Relaxed structures: PtNiCuAl3

One point defect at a time was put into PtNiCuAl3: Pt-on-Ni antisite (site 2 of 2); Cu vacancy; Al-on-Cu antisite. The perfect cell has 24 atoms. Its lattice was held, and the atoms relaxed.

PtNiCuAl3 (I4/mmm), relaxed in PBEsol (VASP):
{"group": "I4/mmm", "cell": {"a": 4.143, "c": 18.183}, "sites": [["Al", "4d", 0, 0.5, 0.25], ["Al", "8g", 0, 0.5, 0.076], ["Cu", "4e", 0, 0, 0.3409], ["Ni", "2a", 0, 0, 0], ["Ni", "2b", 0, 0, 0.5], ["Pt", "4e", 0, 0, 0.1651]]}

A neutral Pt-on-Ni antisite (site 2 of 2) in PtNiCuAl3 (I4/mmm), 24-atom cell, relaxed in PBEsol (VASP):
{"group": "Cmmm", "cell": {"a": 5.86, "b": 18.183, "c": 5.86}, "sites": [["Al", "8m", 0.25, 0.25, 0.2447], ["Al", "16r", 0.2431, 0.0783, 0.2592], ["Cu", "4i", 0, 0.3413, 0], ["Cu", "4j", 0, 0.1662, 0.5], ["Ni", "2a", 0, 0, 0], ["Ni", "2c", 0, 0.5, 0.5], ["Ni", "2d", 0, 0, 0.5], ["Pt", "2b", 0, 0.5, 0], ["Pt", "4i", 0, 0.1633, 0], ["Pt", "4j", 0, 0.3331, 0.5]]}

A neutral Cu vacancy in PtNiCuAl3 (I4/mmm), 24-atom cell, relaxed in PBEsol (VASP):
23
Lattice="-4.1435 4.1435 0 -4.1435 -4.1435 0 2.0717 2.0717 9.0915" pbc="T T T"
Ni -2.072 -2.072 0.084
Ni 0 0 0.053
Al -4.213 -2.072 1.433
Al -6.215 -0.069 1.433
Al -2.072 0.069 1.433
Al -4.074 2.072 1.433
Cu -2.072 -2.072 2.883
Pt -4.143 0 2.974
Pt 0 0 3.007
Al -2.084 0.05 4.502
Al -4.093 2.059 4.502
Al -0.05 2.084 4.502
Al -2.059 4.093 4.502
Pt -2.072 -2.072 6.003
Cu 0 0 6.124
Pt -2.072 2.072 6.121
Cu -4.143 0 6.246
Al -2.042 -0.024 7.713
Al 0.024 2.042 7.713
Al -4.167 2.101 7.713
Al -2.101 4.167 7.713
Ni -4.143 0 9.029
Ni -2.072 2.072 9.083

A neutral Al-on-Cu antisite in PtNiCuAl3 (I4/mmm), 24-atom cell, relaxed in PBEsol (VASP):
24
Lattice="-4.1435 4.1435 0 -4.1435 -4.1435 0 2.0717 2.0717 9.0915" pbc="T T T"
Ni -2.072 2.072 0.112
Al -4.072 -2.073 1.332
Al -2.071 -0.072 1.332
Al -6.216 0.072 1.332
Al -4.215 2.073 1.332
Cu -2.072 -2.072 2.905
Al -2.072 2.072 2.919
Pt -4.143 0 3.013
Pt 0 0 2.991
Al -4.083 -2.082 4.592
Al -2.061 -0.06 4.592
Al -6.226 0.06 4.592
Al -4.204 2.082 4.592
Pt -2.072 2.072 6.001
Pt -2.072 -2.072 6.16
Cu -4.143 0 6.178
Cu 0 0 6.255
Al -2.1 0.022 7.701
Al -4.121 2.044 7.701
Al -0.022 2.1 7.701
Al -2.044 4.121 7.701
Ni 0 0 9.006
Ni -2.072 -2.072 9.062
Ni -2.072 2.072 9.086
